Relaxed structures: Zr2MnRh

The outermost plane of Mn on both faces of a (110) film of Zr2MnRh was replaced by Ti, Fe or Ni. The film has 20 atoms in its cell. They relaxed, at the in-plane lattice that an earlier step gave it.

A (110) film of Zr2MnRh, about 11 Å thick, spin-polarized, relaxed in PBEsol:
20
Lattice="6.3972 0 0 0 4.514 0 0 0 22.029" pbc="T T F"
Zr 1.559 2.257 6.43
Zr 4.839 2.257 6.43
Mn 0 0 6.642
Rh 3.199 0 6.658
Mn 0 2.257 8.666
Rh 3.199 2.257 8.723
Zr 1.555 0 8.765
Zr 4.843 0 8.765
Mn 0 0 11.014
Rh 3.199 0 11.014
Zr 1.533 2.257 11.014
Zr 4.864 2.257 11.014
Zr 1.555 0 13.264
Zr 4.843 0 13.264
Rh 3.199 2.257 13.306
Mn 0 2.257 13.363
Mn 0 0 15.387
Rh 3.199 0 15.371
Zr 1.559 2.257 15.599
Zr 4.839 2.257 15.599

A (110) film of Zr2MnRh, about 11 Å thick, spin-polarized, relaxed in r2SCAN (doubtful):
20
Lattice="6.3972 0 0 0 4.514 0 0 0 22.029" pbc="T T F"
Zr 1.629 2.257 6.143
Zr 4.768 2.257 6.143
Mn 0 0 6.526
Rh 3.199 0 6.55
Mn 0 2.257 8.341
Rh 3.199 2.257 8.645
Zr 1.591 0 8.697
Zr 4.806 0 8.697
Mn 0 0 11.014
Rh 3.199 0 11.014
Zr 1.542 2.257 11.014
Zr 4.855 2.257 11.014
Zr 1.591 0 13.332
Zr 4.806 0 13.332
Rh 3.199 2.257 13.384
Mn 0 2.257 13.688
Mn 0 0 15.503
Rh 3.199 0 15.479
Zr 1.629 2.257 15.886
Zr 4.768 2.257 15.886

A (110) film of Zr2MnRh, about 11 Å thick, with Ti for the outermost Mn, spin-polarized, relaxed in PBEsol:
20
Lattice="6.3972 0 0 0 4.514 0 0 0 22.1673" pbc="T T F"
Ti 0 0 6.273
Zr 1.609 2.257 6.54
Zr 4.788 2.257 6.54
Rh 3.199 0 6.716
Mn 0 2.257 8.728
Zr 1.549 0 8.842
Zr 4.848 0 8.842
Rh 3.199 2.257 8.816
Mn 0 0 11.084
Rh 3.199 0 11.084
Zr 1.532 2.257 11.084
Zr 4.865 2.257 11.084
Zr 1.549 0 13.325
Zr 4.848 0 13.325
Mn 0 2.257 13.439
Rh 3.199 2.257 13.351
Rh 3.199 0 15.451
Zr 1.609 2.257 15.628
Zr 4.788 2.257 15.628
Ti 0 0 15.894

A (110) film of Zr2MnRh, about 11 Å thick, with Ti for the outermost Mn, spin-polarized, relaxed in r2SCAN (doubtful):
20
Lattice="6.3972 0 0 0 4.514 0 0 0 22.1673" pbc="T T F"
Ti 0 0 6.126
Zr 1.63 2.257 6.455
Zr 4.767 2.257 6.455
Rh 3.199 0 6.624
Mn 0 2.257 8.696
Zr 1.548 0 8.79
Zr 4.85 0 8.79
Rh 3.199 2.257 8.786
Mn 0 0 11.084
Rh 3.199 0 11.084
Zr 1.532 2.257 11.084
Zr 4.866 2.257 11.084
Zr 1.548 0 13.378
Zr 4.85 0 13.378
Rh 3.199 2.257 13.381
Mn 0 2.257 13.471
Rh 3.199 0 15.544
Zr 1.63 2.257 15.712
Zr 4.767 2.257 15.712
Ti 0 0 16.041

A (110) film of Zr2MnRh, about 11 Å thick, with Fe for the outermost Mn, relaxed in PBEsol:
20
Lattice="6.3972 0 0 0 4.514 0 0 0 22.1673" pbc="T T F"
Zr 1.527 2.257 6.535
Zr 4.871 2.257 6.535
Rh 3.199 0 6.727
Fe 0 0 6.839
Zr 1.537 0 8.816
Zr 4.86 0 8.816
Mn 0 2.257 8.788
Rh 3.199 2.257 8.8
Mn 0 0 11.084
Rh 3.199 0 11.084
Zr 1.527 2.257 11.084
Zr 4.871 2.257 11.084
Zr 1.537 0 13.352
Zr 4.86 0 13.352
Mn 0 2.257 13.379
Rh 3.199 2.257 13.368
Fe 0 0 15.328
Rh 3.199 0 15.44
Zr 1.527 2.257 15.632
Zr 4.871 2.257 15.632

A (110) film of Zr2MnRh, about 11 Å thick, with Fe for the outermost Mn, relaxed in r2SCAN:
20
Lattice="6.3972 0 0 0 4.514 0 0 0 22.1673" pbc="T T F"
Zr 1.528 2.257 6.448
Zr 4.869 2.257 6.448
Rh 3.199 0 6.654
Fe 0 0 6.764
Zr 1.538 0 8.774
Zr 4.859 0 8.774
Mn 0 2.257 8.757
Rh 3.199 2.257 8.77
Mn 0 0 11.084
Rh 3.199 0 11.084
Zr 1.527 2.257 11.084
Zr 4.87 2.257 11.084
Zr 1.538 0 13.394
Zr 4.859 0 13.394
Mn 0 2.257 13.411
Rh 3.199 2.257 13.397
Fe 0 0 15.404
Rh 3.199 0 15.513
Zr 1.528 2.257 15.719
Zr 4.869 2.257 15.719

A (110) film of Zr2MnRh, about 11 Å thick, with Ni for the outermost Mn, relaxed in PBEsol:
20
Lattice="6.3972 0 0 0 4.514 0 0 0 22.1673" pbc="T T F"
Zr 1.564 2.257 6.518
Zr 4.833 2.257 6.518
Rh 3.199 0 6.74
Ni 0 0 6.792
Mn 0 2.257 8.726
Zr 1.551 0 8.833
Zr 4.846 0 8.833
Rh 3.199 2.257 8.782
Mn 0 0 11.084
Rh 3.199 0 11.084
Zr 1.531 2.257 11.084
Zr 4.866 2.257 11.084
Zr 1.551 0 13.334
Zr 4.846 0 13.334
Mn 0 2.257 13.441
Rh 3.199 2.257 13.385
Ni 0 0 15.375
Rh 3.199 0 15.427
Zr 1.564 2.257 15.649
Zr 4.833 2.257 15.649

A (110) film of Zr2MnRh, about 11 Å thick, with Ni for the outermost Mn, relaxed in r2SCAN:
20
Lattice="6.3972 0 0 0 4.514 0 0 0 22.1673" pbc="T T F"
Zr 1.569 2.257 6.415
Zr 4.828 2.257 6.415
Ni 0 0 6.734
Rh 3.199 0 6.663
Mn 0 2.257 8.697
Rh 3.199 2.257 8.732
Zr 1.553 0 8.788
Zr 4.844 0 8.788
Mn 0 0 11.084
Rh 3.199 0 11.084
Zr 1.532 2.257 11.084
Zr 4.865 2.257 11.084
Zr 1.553 0 13.379
Zr 4.844 0 13.379
Rh 3.199 2.257 13.436
Mn 0 2.257 13.47
Ni 0 0 15.433
Rh 3.199 0 15.504
Zr 1.569 2.257 15.752
Zr 4.828 2.257 15.752
